Crystal record: HfTaTi2Ge4Si4 (C222)

This crystal was built from HfTiGe2Si2 (F222; itself made from TiSi2 by substitution) by replacing 50% of the Hf by Ta in an ordered pattern.

The geometry is from PBEsol (Quantum ESPRESSO, 80 Ry cutoff) under symmetry constraints. Values from the machine-learned potential PET-MAD-S 1.6 follow a separate relaxation.

Computing times, on virtual CPUs of a shared server
Method | k-points | One run
PBEsol (Quantum ESPRESSO) | 7×5×5 | 4.7 min on 8 CPUs
SCAN (GPAW) | 7×5×5 | not given
PET-MAD-S 1.6 | n/a | under 1 s on 1 CPU
One run is the wall time to compute the 12-atom cell from scratch, at fixed geometry with those k-points, plus any analysis of its bands, orbitals and charges, which differs between methods.

The density of states is a broadened average over interpolated bands, and can be 20% or more from the value at the Fermi level itself.

{"space_group": "C222 (No. 21)", "abc_angstrom": [8.477, 8.717, 4.947], "angles": [90, 90, 90], "sites": [["Si", "8l", 0.0906, 0.2469, 0.7482], ["Ti", "4k", 0.25, 0.25, 0.2502], ["Ge", "4e", 0.1619, 0, 0], ["Ge", "4f", 0.334, 0, 0.5], ["Ta", "2d", 0, 0, 0.5], ["Hf", "2b", 0, 0.5, 0]]}

Formation energy (eV/atom): PBEsol gives −0.530, PET-MAD-S 1.6 gives −0.408
Volume per atom (Å³): PBEsol gives 15.23, PET-MAD-S 1.6 gives 15.47
Bulk modulus (GPa): PET-MAD-S 1.6 gives 129
Density of states within 0.4 eV of E_F (states/eV per atom): PBEsol gives 0.28
Shear modulus (GPa): PET-MAD-S 1.6 gives 94

It has no band gap in PBEsol.

At 0 K, local-orbital PBE in the program CP2K finds no imaginary vibration at the zone centre. Its PBEsol energy of mixing from HfTiGe2Si2 and TaTiGe2Si2 in the F222 structure is −5 meV/atom.